Relaxed structures: InGaSb2

In InGaSb2, a fraction x of the In atoms was replaced by Al. Every composition used one cell of 8 atoms with 2 of these sites, and the atoms and the lattice relaxed.

InGaSb2 (Pmn21), relaxed in PBE (VASP):
{"group": "Pmn2_1", "cell": {"a": 4.541, "b": 9.118, "c": 6.408}, "sites": [["Ga", "2a", 0, 0.1176, 0.0022], ["In", "2a", 0, 0.6329, 0.9997], ["Sb", "2a", 0, 0.3646, 0.2324], ["Sb", "2a", 0, 0.8863, 0.2657]]}

AlInGa2Sb4 (Pm), relaxed in PBE (VASP):
{"group": "Pm", "cell": {"a": 6.314, "b": 4.47, "c": 8.966, "beta": 90.03}, "sites": [["Al", "1a", 0.9999, 0, 0.3684], ["Ga", "1a", 0.9993, 0, 0.8828], ["Ga", "1b", 0.4986, 0.5, 0.1241], ["In", "1b", 0.4998, 0.5, 0.6249], ["Sb", "1a", 0.7426, 0, 0.125], ["Sb", "1a", 0.7758, 0, 0.6257], ["Sb", "1b", 0.2417, 0.5, 0.8856], ["Sb", "1b", 0.2422, 0.5, 0.3634]]}
